Relaxed structures: CrPt4

In CrPt4, one Pt atom in 24 (site 1 of 2) was replaced by Zn or Au. All runs used one cell of 30 atoms, in which the atoms and the lattice relaxed.

CrPt4 (C2/m), spin-polarized, relaxed in PBEsol:
{"group": "C2/m", "cell": {"a": 8.657, "b": 3.863, "c": 6.12, "beta": 134.97}, "sites": [["Cr", "2a", 0, 0, 0], ["Pt", "4i", 0.1023, 0.5, 0.8055], ["Pt", "4i", 0.2033, 0, 0.6002]]}

Zn substituting for Pt (site 1 of 2) in CrPt4 (C2/m), 1 in 24, spin-polarized, relaxed in PBEsol:
30
Lattice="3.0475 -3.0645 5.7841 3.0475 -3.0645 -5.7841 6.1073 6.1413 0" pbc="T T T"
Cr 6.111 0.035 -3.89
Pt 8.526 1.26 -3.857
Pt 3.713 -1.238 -3.822
Zn 5.483 -1.867 -1.928
Pt 1.838 -0.648 -1.928
Pt 7.832 -0.627 -1.928
Pt 4.325 0.605 -1.928
Pt 10.403 0.639 -1.928
Pt 6.725 1.827 -1.928
Cr 9.11 3.05 -1.928
Pt 4.858 -3.676 -0.037
Pt 7.315 -2.433 -0.007
Pt 3.713 -1.238 -0.034
Pt 9.766 -1.225 -0.014
Cr 0.009 0.003 0.003
Cr 6.111 0.035 0.034
Pt 2.418 1.236 0.008
Pt 8.526 1.26 0.001
Pt 4.853 2.445 0.001
Pt 7.356 3.704 0.008
Cr 3.057 -3.062 1.925
Pt 5.465 -1.828 1.92
Pt 7.901 -0.619 1.927
Pt 4.267 0.632 1.935
Pt 10.403 0.639 1.92
Pt 6.719 1.839 1.942
Pt 1.811 -0.611 1.965
Pt 3.706 -1.24 3.856
Cr 6.082 0.026 3.856
Pt 8.532 1.257 3.856

Zn substituting for Pt (site 1 of 2) in CrPt4 (C2/m), 1 in 24, spin-polarized, relaxed in r2SCAN:
30
Lattice="3.0705 -3.0974 5.8651 3.0705 -3.0974 -5.8651 6.1564 6.2102 0" pbc="T T T"
Cr 3.076 -3.093 -5.859
Pt 3.745 -1.238 -3.876
Cr 6.158 0.027 -3.932
Pt 8.591 1.261 -3.912
Zn 5.541 -1.889 -1.955
Pt 1.856 -0.661 -1.955
Pt 7.906 -0.626 -1.955
Pt 4.342 0.612 -1.955
Pt 10.483 0.655 -1.955
Pt 6.768 1.854 -1.955
Cr 9.191 3.093 -1.955
Pt 4.904 -3.706 -0.047
Pt 7.366 -2.453 -0.001
Pt 3.745 -1.238 -0.034
Pt 9.848 -1.214 -0.017
Cr 6.158 0.027 0.022
Pt 2.428 1.223 0.01
Pt 8.591 1.261 0.002
Pt 4.895 2.473 0.005
Pt 7.4 3.74 0.001
Cr 3.076 -3.093 1.949
Pt 5.499 -1.874 1.945
Pt 7.966 -0.624 1.95
Pt 1.834 -0.608 2.002
Pt 4.295 0.644 1.956
Pt 10.471 0.642 1.954
Pt 6.777 1.884 1.972
Pt 3.749 -1.222 3.91
Cr 6.139 0.019 3.91
Pt 8.587 1.251 3.91

Au substituting for Pt (site 1 of 2) in CrPt4 (C2/m), 1 in 24, spin-polarized, relaxed in PBEsol:
30
Lattice="3.0654 -3.0687 5.8037 3.0654 -3.0687 -5.8037 6.1304 6.137 0" pbc="T T T"
Pt 3.681 -1.243 -3.884
Cr 6.14 0.03 -3.901
Pt 8.561 1.247 -3.867
Au 5.505 -1.824 -1.935
Pt 1.836 -0.645 -1.935
Pt 7.963 -0.623 -1.935
Pt 4.292 0.648 -1.935
Pt 10.456 0.633 -1.935
Pt 6.749 1.808 -1.935
Cr 9.155 3.046 -1.935
Pt 4.875 -3.702 -0.002
Pt 7.397 -2.449 0.009
Pt 3.681 -1.243 0.015
Pt 9.835 -1.237 -0.006
Cr 0.004 0 0.002
Cr 6.14 0.03 0.032
Pt 2.433 1.237 0.016
Pt 8.561 1.247 -0.002
Pt 4.88 2.445 0.003
Pt 7.37 3.689 -0.002
Cr 3.07 -3.069 1.933
Pt 5.498 -1.832 1.919
Pt 1.809 -0.634 1.937
Pt 7.946 -0.623 1.932
Pt 4.331 0.62 1.926
Pt 10.436 0.62 1.936
Pt 6.77 1.832 1.94
Pt 3.72 -1.268 3.869
Cr 6.124 0.007 3.869
Pt 8.571 1.248 3.869

Au substituting for Pt (site 1 of 2) in CrPt4 (C2/m), 1 in 24, spin-polarized, relaxed in r2SCAN:
30
Lattice="3.0879 -3.1003 5.8917 3.0879 -3.1003 -5.8917 6.1767 6.2014 0" pbc="T T T"
Pt 3.712 -1.24 -3.945
Cr 6.185 0.024 -3.95
Pt 8.621 1.244 -3.93
Au 5.545 -1.849 -1.964
Pt 1.861 -0.659 -1.964
Pt 8.038 -0.631 -1.964
Pt 4.309 0.66 -1.964
Pt 10.524 0.652 -1.964
Pt 6.798 1.838 -1.964
Cr 9.23 3.083 -1.964
Pt 4.921 -3.741 -0.005
Pt 7.443 -2.471 0.014
Pt 3.712 -1.24 0.017
Pt 9.914 -1.225 -0.008
Cr 0.004 -0.002 0
Cr 6.185 0.024 0.022
Pt 2.442 1.228 0.017
Pt 8.621 1.244 0.002
Pt 4.924 2.47 0.003
Pt 7.414 3.726 -0.006
Pt 5.53 -1.872 1.947
Cr 3.092 -3.102 1.963
Pt 1.834 -0.641 1.969
Pt 8.012 -0.63 1.961
Pt 4.355 0.63 1.95
Pt 10.502 0.626 1.97
Pt 6.826 1.875 1.972
Pt 3.76 -1.26 3.928
Cr 6.172 0.007 3.928
Pt 8.625 1.244 3.928
